Relaxed structures: Ge7Si5

In Ge7Si5, one Si atom in 15 (site 2 of 5) was replaced by B, Al or As. All runs used one cell of 36 atoms, in which the atoms and the lattice relaxed.

Ge7Si5 (P3m1), relaxed in PBE (GPAW):
{"group": "P3m1", "cell": {"a": 3.986, "c": 19.511}, "sites": [["Ge", "1a", 0, 0, 0.6251], ["Ge", "1b", "1/3", "2/3", 0.2876], ["Ge", "1b", "1/3", "2/3", 0.7905], ["Ge", "1c", "2/3", "1/3", 0.3319], ["Ge", "1c", "2/3", "1/3", 0.4595], ["Ge", "1c", "2/3", "1/3", 0.8348], ["Ge", "1c", "2/3", "1/3", 0.9624], ["Si", "1a", 0, 0, 0.0035], ["Si", "1a", 0, 0, 0.1249], ["Si", "1a", 0, 0, 0.5005], ["Si", "1b", "1/3", "2/3", 0.163], ["Si", "1b", "1/3", "2/3", 0.6663]]}

B substituting for Si (site 2 of 5) in Ge7Si5 (P3m1), 1 in 15, relaxed in PBE (GPAW):
{"group": "P31m", "cell": {"a": 6.853, "c": 19.327}, "sites": [["B", "1a", 0, 0, 0.3348], ["Ge", "1a", 0, 0, 0.2243], ["Ge", "1a", 0, 0, 0.7107], ["Ge", "2b", "1/3", "2/3", 0.2115], ["Ge", "2b", "1/3", "2/3", 0.7114], ["Ge", "3c", 0, 0.3007, 0.3688], ["Ge", "3c", 0, 0.6653, 0.5369], ["Ge", "3c", 0, 0.6656, 0.6658], ["Ge", "3c", 0, 0.6686, 0.0405], ["Ge", "3c", 0, 0.6741, 0.1691], ["Si", "1a", 0, 0, 0.8369], ["Si", "2b", "1/3", "2/3", 0.3363], ["Si", "2b", "1/3", "2/3", 0.8371], ["Si", "3c", 0, 0.3307, 0.4951], ["Si", "3c", 0, 0.3336, 0.8757], ["Si", "3c", 0, 0.3344, 0.9984]]}

Al substituting for Si (site 2 of 5) in Ge7Si5 (P3m1), 1 in 15, relaxed in PBE (GPAW):
{"group": "P31m", "cell": {"a": 6.924, "c": 19.513}, "sites": [["Al", "1a", 0, 0, 0.665], ["Ge", "1a", 0, 0, 0.2874], ["Ge", "1a", 0, 0, 0.7921], ["Ge", "2b", "1/3", "2/3", 0.2879], ["Ge", "2b", "1/3", "2/3", 0.7897], ["Ge", "3c", 0, 0.3318, 0.4597], ["Ge", "3c", 0, 0.3326, 0.3319], ["Ge", "3c", 0, 0.333, 0.8352], ["Ge", "3c", 0, 0.3347, 0.963], ["Ge", "3c", 0, 0.6606, 0.6251], ["Si", "1a", 0, 0, 0.1628], ["Si", "2b", "1/3", "2/3", 0.163], ["Si", "2b", "1/3", "2/3", 0.6643], ["Si", "3c", 0, 0.664, 0.5005], ["Si", "3c", 0, 0.6669, 0.1254], ["Si", "3c", 0, 0.6674, 0.0037]]}

As substituting for Si (site 2 of 5) in Ge7Si5 (P3m1), 1 in 15, spin-polarized, relaxed in PBE (GPAW):
{"group": "P31m", "cell": {"a": 6.943, "c": 19.558}, "sites": [["As", "1a", 0, 0, 0.666], ["Ge", "1a", 0, 0, 0.287], ["Ge", "1a", 0, 0, 0.795], ["Ge", "2b", "1/3", "2/3", 0.2872], ["Ge", "2b", "1/3", "2/3", 0.7917], ["Ge", "3c", 0, 0.333, 0.3307], ["Ge", "3c", 0, 0.3333, 0.9636], ["Ge", "3c", 0, 0.3334, 0.4586], ["Ge", "3c", 0, 0.3356, 0.8358], ["Ge", "3c", 0, 0.6538, 0.6233], ["Si", "1a", 0, 0, 0.1624], ["Si", "2b", "1/3", "2/3", 0.1627], ["Si", "2b", "1/3", "2/3", 0.6677], ["Si", "3c", 0, 0.6665, 0.1253], ["Si", "3c", 0, 0.6666, 0.4991], ["Si", "3c", 0, 0.6668, 0.004]]}
